Orthorhombic CdZnPbO4 from first principles

CdZnPbO4 was built from CdZnSnO4 (Imma) by replacing Sn by Pb.

We optimised the atoms and lattice with plane-wave r2SCAN in our DFT code, keeping the symmetry. We then ran G0W0@r2SCAN (VASP) on the result.

Computing times, on virtual CPUs of a shared AMD EPYC server
Method | k-points | One run
r2SCAN (our DFT code) | 6×6×6 | 88 s on 1 CPU
SCAN+rVV10 (VASP) | 6×6×6 | not given
r2SCAN+rVV10 (our DFT code) | 6×6×6 | 59 s on 1 CPU
revM11 (VASP) | 3×3×3 | not given
HSE06 (our DFT code) | 3×3×3 | 66 s on 1 CPU
G0W0@r2SCAN (VASP) | 3×3×3 | not given
One run is the wall time to compute the 14-atom cell from scratch, at fixed geometry with those k-points, plus any analysis of its bands, orbitals and charges, which differs between methods.

The G0W0@r2SCAN gap is rough, as its basis and k-mesh aren't fully converged. Spin-orbit coupling is left out of the properties listed below, though the crystal holds Pb. For the thermal conductivity, force constants were fitted to randomly displaced supercells, with k-meshes of their own, for the phonons' Boltzmann equation with three-phonon, four-phonon and isotope scattering. The crystal is perfect, ordered and at its 0 K volume, and conduction and scattering by electrons are left out. With r2SCAN or PBEsol, half of about 90 measured crystals came within a fifth and nine in ten within a factor of 2, not counting the softest and most anharmonic, for which no value is given. Heat that tunnels between modes is added, by Wigner's formula. A random alloy can conduct several times less than an ordered one, and tens of times less if its masses differ widely. A learned potential lacks long-range dipole forces, and is typically 10 to 25% from DFT.

The crystal is orthorhombic (Imma). Its primitive cell in POSCAR format:
CdZnPbO4
1.0
-3.1421 3.3084 4.5355
3.1421 -3.3084 4.5355
3.1421 3.3084 -4.5355
O Zn Cd Pb
8 2 2 2
Direct
0.2639 0.764 0.5
0.7361 0.236 0.5
0.764 0.764 0
0.236 0.236 0
0.745 0.2355 0.9905
0.255 0.7645 0.0095
0.745 0.7545 0.5095
0.255 0.2455 0.4905
0.3921 0.6421 0.75
0.6079 0.3579 0.25
0 0.5 0
0 0 0.5
0.5 0 0.5
0 0 0

Property | r2SCAN | G0W0@r2SCAN
Band gap (eV) | 0.22 | 0.61
Formation energy (eV/atom) | −1.213 | n/a
Volume per atom (Å³) | 13.47 | n/a
Mean lattice thermal conductivity at 300 K (W/(m K)) | 10.07 | n/a

The r2SCAN gap is so narrow that the bands may be crossed or inverted. revM11 typically makes a semiconductor's gap 4.3 eV too wide. The hybrid revM11 in the program VASP disagrees on the band gap, giving 6.46 eV. The hybrid HSE06 in our DFT code disagrees on the band gap, giving 1.21 eV.

At 0 K, r2SCAN finds no imaginary vibration at the zone centre.